Relaxed structures: Sr2Au

In Sr2Au, one Au atom in 8 was replaced by Li, Cu or Zn. All runs used one cell of 24 atoms, in which the atoms and the lattice relaxed.

Li substituting for Au in Sr2Au (I4/mcm), 1 in 8, relaxed in r2SCAN:
{"group": "I422", "cell": {"a": 10.975, "c": 14.635}, "sites": [["Au", "2b", 0, 0, 0.5], ["Au", "4c", 0, 0.5, 0], ["Au", "4d", 0, 0.5, 0.25], ["Au", "4e", 0, 0, 0.2297], ["Li", "2a", 0, 0, 0], ["Sr", "16k", 0.0639, 0.2617, 0.8711], ["Sr", "16k", 0.0664, 0.2456, 0.3754]]}

Li substituting for Au in Sr2Au (I4/mcm), 1 in 8, relaxed in PBEsol:
{"group": "I422", "cell": {"a": 10.847, "c": 14.25}, "sites": [["Au", "2b", 0, 0, 0.5], ["Au", "4c", 0, 0.5, 0], ["Au", "4d", 0, 0.5, 0.25], ["Au", "4e", 0, 0, 0.2276], ["Li", "2a", 0, 0, 0], ["Sr", "16k", 0.0674, 0.2618, 0.8716], ["Sr", "16k", 0.0684, 0.2455, 0.3749]]}

Cu substituting for Au in Sr2Au (I4/mcm), 1 in 8, relaxed in r2SCAN:
{"group": "I422", "cell": {"a": 10.827, "c": 14.675}, "sites": [["Au", "2b", 0, 0, 0.5], ["Au", "4c", 0, 0.5, 0], ["Au", "4d", 0, 0.5, 0.25], ["Au", "4e", 0, 0, 0.2456], ["Cu", "2a", 0, 0, 0], ["Sr", "16k", 0.0618, 0.2495, 0.3748], ["Sr", "16k", 0.0619, 0.2508, 0.8752]]}

Cu substituting for Au in Sr2Au (I4/mcm), 1 in 8, relaxed in PBEsol:
{"group": "I422", "cell": {"a": 10.695, "c": 14.328}, "sites": [["Au", "2b", 0, 0, 0.5], ["Au", "4c", 0, 0.5, 0], ["Au", "4d", 0, 0.5, 0.25], ["Au", "4e", 0, 0, 0.2452], ["Cu", "2a", 0, 0, 0], ["Sr", "16k", 0.0646, 0.2495, 0.3747], ["Sr", "16k", 0.0649, 0.2507, 0.8753]]}

Zn substituting for Au in Sr2Au (I4/mcm), 1 in 8, relaxed in r2SCAN:
{"group": "I422", "cell": {"a": 10.867, "c": 14.695}, "sites": [["Au", "2b", 0, 0, 0.5], ["Au", "4c", 0, 0.5, 0], ["Au", "4d", 0, 0.5, 0.25], ["Au", "4e", 0, 0, 0.2439], ["Sr", "16k", 0.062, 0.2537, 0.8738], ["Sr", "16k", 0.0631, 0.2483, 0.3751], ["Zn", "2a", 0, 0, 0]]}

Zn substituting for Au in Sr2Au (I4/mcm), 1 in 8, relaxed in PBEsol:
{"group": "I422", "cell": {"a": 10.734, "c": 14.359}, "sites": [["Au", "2b", 0, 0, 0.5], ["Au", "4c", 0, 0.5, 0], ["Au", "4d", 0, 0.5, 0.25], ["Au", "4e", 0, 0, 0.2432], ["Sr", "16k", 0.0648, 0.2541, 0.8738], ["Sr", "16k", 0.0657, 0.2483, 0.3751], ["Zn", "2a", 0, 0, 0]]}
